Crystal record: Sc2AuGaGe2 (Pmm2)

This crystal was built from Sc2AuAlGe2 (Pmm2; itself made from GdZnSi by substitution) by replacing Al by Ga.

How was it computed?
We optimised the atoms and lattice with plane-wave PBEsol in VASP, keeping the symmetry. For comparison we relaxed it with the machine-learned potential MACE-MPA-0.

Computing times, on virtual CPUs of a shared server
Method | k-points | One run
PBEsol (VASP) | 9×13×5 | 3.9 min on 2 CPUs
rSCAN (VASP) | 9×13×5 | 7.1 min on 4 CPUs
MACE-MPA-0 | n/a | under 1 s on 1 CPU
One run is the wall time to compute the 6-atom cell from scratch, at fixed geometry with those k-points, plus any analysis of its bands, orbitals and charges, which differs between methods.

A machine-learned potential finds that this structure, once disturbed, distorts and gains at least 22 meV per atom. The density of states is a broadened average over interpolated bands, and can be 20% or more from the value at the Fermi level itself.

Where are the atoms?
data_Sc2AuGaGe2
_symmetry_space_group_name_H-M 'Pmm2'
_symmetry_Int_Tables_number 25
_cell_length_a 3.228
_cell_length_b 4.383
_cell_length_c 7.446
_cell_angle_alpha 90
_cell_angle_beta 90
_cell_angle_gamma 90
loop_
_atom_site_label
_atom_site_fract_x
_atom_site_fract_y
_atom_site_fract_z
Ga1 0.5 0.5 0.8354
Sc1 0 0 0.6748
Sc2 0 0.5 0.1576
Ge1 0.5 0 0.9963
Ge2 0.5 0.5 0.5023
Au1 0.5 0 0.3336

What does the calculation predict?
Method | Formation energy (eV/atom) | Volume per atom (Å³) | Bulk modulus (GPa) | Density of states at E_F (states/eV per atom)
PBEsol | −0.614 | 17.56 | n/a | 0.46
MACE-MPA-0 | −0.548 | 18.67 | 89 | n/a

It has no band gap in PBEsol.

What is known of its stability?
At 0 K, MACE-MPA-0 finds it unstable, with imaginary vibration in a supercell of 48 atoms (down to 58i cm⁻¹).